Relaxed structures: SnGe6STe6

One point defect at a time was put into SnGe6STe6: Ge vacancy (site 3 of 6); Te-on-Ge antisite (site 5 of 6); Te vacancy (site 5 of 6). The perfect cell has 42 atoms. Its lattice was held, and the atoms relaxed.

A neutral Ge vacancy (site 3 of 6) in SnGe6STe6 (Cm), 42-atom cell, relaxed in r2SCAN:
41
Lattice="-3.9111 6.2762 0.0035 3.9111 6.2762 -0.0035 3.7429 0 -23.8291" pbc="T T T"
Ge 3.95 4.203 -23.711
Ge 0.002 6.276 -23.697
Ge 3.95 8.349 -23.711
S 5.764 4.199 -22.127
S 1.856 6.276 -22.124
S 5.764 8.354 -22.127
Ge 4.938 6.276 -20.87
Ge 1.015 4.202 -20.845
Ge 1.015 8.35 -20.845
Te -0.761 6.276 -19.068
Te 3.122 4.2 -19.032
Te 3.122 8.353 -19.032
Sn 2.027 2.1 -17.188
Sn 2.027 10.452 -17.188
Sn 1.972 6.276 -17.116
Te 0.377 4.155 -15.214
Te 4.261 6.276 -15.181
Te 0.377 8.398 -15.214
Ge 3.238 4.273 -13.466
Ge -0.522 6.276 -13.543
Ge 3.238 8.279 -13.466
Te 1.549 2.03 -11.766
Te 1.608 6.276 -11.791
Te 1.549 10.523 -11.766
Ge 4.532 6.276 -10.079
Ge 0.592 4.018 -10.006
Ge 0.592 8.534 -10.006
Te 2.799 4.098 -8.353
Te -1.097 6.276 -8.357
Te 2.799 8.454 -8.353
Ge 1.859 2.072 -6.749
Ge 1.859 10.48 -6.749
Te 0.03 4.176 -4.914
Te 3.986 6.276 -4.899
Te 0.03 8.376 -4.914
Ge -1.075 6.276 -3.405
Ge 3.002 4.235 -3.346
Ge 3.002 8.317 -3.346
Te 1.16 2.088 -1.456
Te 1.129 6.276 -1.496
Te 1.16 10.464 -1.456

A neutral Ge vacancy (site 3 of 6) in SnGe6STe6 (Cm), 42-atom cell, relaxed in PBEsol:
41
Lattice="-3.6908 6.2343 -0.0532 3.6908 6.2343 0.0532 3.1865 0 -23.6064" pbc="T T T"
Ge -0.38 6.234 -23.51
Ge 3.318 4.204 -23.434
Ge 3.318 8.265 -23.434
S 1.619 6.234 -22.01
S 5.26 4.167 -21.911
S 5.26 8.302 -21.911
Ge 0.661 4.147 -20.735
Ge 0.661 8.322 -20.735
Ge 4.336 6.234 -20.643
Te -0.87 6.234 -18.965
Te 2.797 4.167 -18.917
Te 2.797 8.302 -18.917
Sn 1.662 2.082 -17.028
Sn 1.638 6.234 -16.981
Sn 1.662 10.387 -17.028
Te 0.229 4.141 -15.086
Te 0.229 8.328 -15.086
Te 3.917 6.234 -15.016
Ge -0.821 6.234 -13.416
Ge 2.765 4.216 -13.309
Ge 2.765 8.252 -13.309
Te 1.357 2.045 -11.663
Te 1.373 6.234 -11.674
Te 1.357 10.424 -11.663
Ge 0.272 4.026 -9.911
Ge 3.969 6.234 -9.886
Ge 0.272 8.442 -9.911
Te 2.545 4.117 -8.26
Te -1.185 6.234 -8.319
Te 2.545 8.352 -8.26
Ge 1.502 2.066 -6.592
Ge 1.502 10.402 -6.592
Te -0.011 4.148 -4.9
Te 3.698 6.234 -4.883
Te -0.011 8.32 -4.9
Ge 2.683 4.169 -3.258
Ge -1.174 6.234 -3.344
Ge 2.683 8.299 -3.258
Te 1.118 2.091 -1.462
Te 1.1 6.234 -1.476
Te 1.118 10.377 -1.462

A neutral Te-on-Ge antisite (site 5 of 6) in SnGe6STe6 (Cm), 42-atom cell, relaxed in r2SCAN:
42
Lattice="-3.9111 6.2762 0.0035 3.9111 6.2762 -0.0035 3.7429 0 -23.8291" pbc="T T T"
Ge 4.104 4.247 -23.681
Ge -0.186 6.276 -23.682
Ge 4.104 8.306 -23.681
S 6.072 4.439 -22.309
S 6.072 8.113 -22.309
S 1.721 6.276 -22.141
Ge 5.166 6.276 -21.032
Ge 0.957 4.372 -20.804
Ge 0.957 8.18 -20.804
Te -0.493 6.276 -19.221
Te 3.136 4.212 -19.015
Te 3.136 8.341 -19.015
Sn 2.088 2.117 -17.243
Sn 2.088 10.435 -17.243
Sn 2.094 6.276 -17.138
Te 0.573 3.955 -15.397
Te 0.573 8.598 -15.397
Te 4.338 6.276 -15.088
Ge 3.335 4.164 -13.576
Ge 3.335 8.389 -13.576
Te -0.604 6.276 -13.433
Te 1.482 2.147 -11.652
Te 1.482 10.405 -11.652
Te 1.536 6.276 -11.626
Ge 4.419 6.276 -10.076
Ge 0.467 4.156 -10.017
Ge 0.467 8.396 -10.017
Te 2.643 4.167 -8.289
Te -1.279 6.276 -8.284
Te 2.643 8.385 -8.289
Ge 1.663 2.072 -6.638
Ge 1.716 6.276 -6.633
Ge 1.663 10.481 -6.638
Te -0.065 4.211 -4.922
Te 3.861 6.276 -4.884
Te -0.065 8.342 -4.922
Ge -1.056 6.276 -3.295
Ge 2.92 4.125 -3.226
Ge 2.92 8.428 -3.226
Te 1.14 6.276 -1.609
Te 1.166 2.147 -1.485
Te 1.166 10.405 -1.485

A neutral Te-on-Ge antisite (site 5 of 6) in SnGe6STe6 (Cm), 42-atom cell, relaxed in PBEsol:
42
Lattice="-3.6908 6.2343 -0.0532 3.6908 6.2343 0.0532 3.1865 0 -23.6064" pbc="T T T"
Ge -0.468 6.234 -23.457
Ge 3.354 4.181 -23.402
Ge 3.354 8.287 -23.402
S 5.354 4.283 -21.993
S 1.552 6.234 -22.015
S 5.354 8.186 -21.993
Ge 0.661 4.229 -20.72
Ge 4.423 6.234 -20.716
Ge 0.661 8.24 -20.72
Te -0.734 6.234 -19.106
Te 2.84 4.136 -18.936
Te 2.84 8.333 -18.936
Sn 1.719 2.064 -17.081
Sn 1.704 6.234 -17.087
Sn 1.719 10.405 -17.081
Te 0.375 4.012 -15.231
Te 0.375 8.457 -15.231
Te 3.933 6.234 -14.99
Ge 2.841 4.13 -13.391
Te -0.868 6.234 -13.38
Ge 2.841 8.339 -13.391
Te 1.3 2.16 -11.57
Te 1.401 6.234 -11.587
Te 1.3 10.309 -11.57
Ge 0.226 4.158 -9.952
Ge 0.226 8.31 -9.952
Ge 3.981 6.234 -9.903
Te 2.458 4.148 -8.227
Te -1.235 6.234 -8.237
Te 2.458 8.321 -8.227
Ge 1.404 2.067 -6.556
Ge 1.431 6.234 -6.567
Ge 1.404 10.402 -6.556
Te -0.076 4.17 -4.874
Te -0.076 8.298 -4.874
Te 3.618 6.234 -4.814
Ge 2.606 4.128 -3.156
Ge -1.121 6.234 -3.226
Ge 2.606 8.341 -3.156
Te 1.092 2.097 -1.453
Te 1.075 6.234 -1.491
Te 1.092 10.372 -1.453

A neutral Te vacancy (site 5 of 6) in SnGe6STe6 (Cm), 42-atom cell, spin-polarized, relaxed in r2SCAN:
41
Lattice="-3.9111 6.2762 0.0035 3.9111 6.2762 -0.0035 3.7429 0 -23.8291" pbc="T T T"
Ge 0.286 6.276 -23.719
Ge 3.612 4.422 -23.629
Ge 3.612 8.13 -23.629
S 2.311 6.276 -22.445
S 5.516 4.418 -22.048
S 5.516 8.135 -22.048
Ge 4.67 2.548 -20.739
Ge 4.817 6.276 -20.659
Ge 4.67 10.004 -20.739
Te -0.656 6.276 -19.06
Te 2.992 4.091 -19.029
Te 2.992 8.462 -19.029
Sn 2.115 1.937 -17.224
Sn 2.115 10.616 -17.224
Te 0.525 4.181 -15.318
Te 0.525 8.371 -15.318
Sn 4.744 6.276 -14.877
Ge -0.408 6.276 -13.812
Ge 3.423 4.123 -13.733
Ge 3.423 8.429 -13.733
Te 1.508 2.11 -11.82
Te 1.5 6.276 -11.845
Te 1.508 10.442 -11.82
Ge 0.48 4.179 -10.204
Ge 4.396 6.276 -10.228
Ge 0.48 8.373 -10.204
Te 2.612 4.188 -8.445
Te -1.302 6.276 -8.42
Te 2.612 8.365 -8.445
Ge 1.646 6.276 -6.785
Ge 1.645 2.096 -6.745
Ge 1.645 10.457 -6.745
Te 3.803 6.276 -5.07
Te -0.117 4.19 -4.993
Te -0.117 8.362 -4.993
Ge 2.873 4.17 -3.358
Ge 2.873 8.383 -3.358
Ge -1.179 6.276 -3.24
Te 1.102 2.12 -1.612
Te 1.102 10.433 -1.612
Te 1.016 6.276 -1.521

A neutral Te vacancy (site 5 of 6) in SnGe6STe6 (Cm), 42-atom cell, spin-polarized, relaxed in PBEsol:
41
Lattice="-3.6908 6.2343 -0.0532 3.6908 6.2343 0.0532 3.1865 0 -23.6064" pbc="T T T"
Ge 3.083 4.316 -23.382
Ge -0.246 6.234 -23.427
Ge 3.083 8.153 -23.382
S 1.776 6.234 -22.119
S 5.095 4.287 -21.918
S 5.095 8.181 -21.918
Ge 4.157 2.405 -20.575
Ge 4.266 6.234 -20.563
Ge 4.157 10.064 -20.575
Te -0.834 6.234 -19.037
Te 2.668 4.142 -18.882
Te 2.668 8.327 -18.882
Sn 1.658 1.933 -17.129
Sn 1.658 10.535 -17.129
Te 0.313 4.2 -15.222
Te 0.313 8.268 -15.222
Sn 4.186 6.234 -14.79
Ge 2.92 4.038 -13.604
Ge -0.659 6.234 -13.622
Ge 2.92 8.43 -13.604
Te 1.308 2.111 -11.749
Te 1.36 6.234 -11.744
Te 1.308 10.358 -11.749
Ge 0.247 4.166 -10.118
Ge 3.959 6.234 -10.074
Ge 0.247 8.303 -10.118
Te -1.281 6.234 -8.359
Te 2.416 4.158 -8.345
Te 2.416 8.311 -8.345
Ge 1.372 2.085 -6.651
Ge 1.362 6.234 -6.677
Ge 1.372 10.383 -6.651
Te -0.145 4.166 -4.937
Te 3.543 6.234 -4.927
Te -0.145 8.303 -4.937
Ge 2.535 4.145 -3.225
Ge -1.22 6.234 -3.211
Ge 2.535 8.324 -3.225
Te 0.999 2.105 -1.51
Te 0.996 6.234 -1.505
Te 0.999 10.364 -1.51
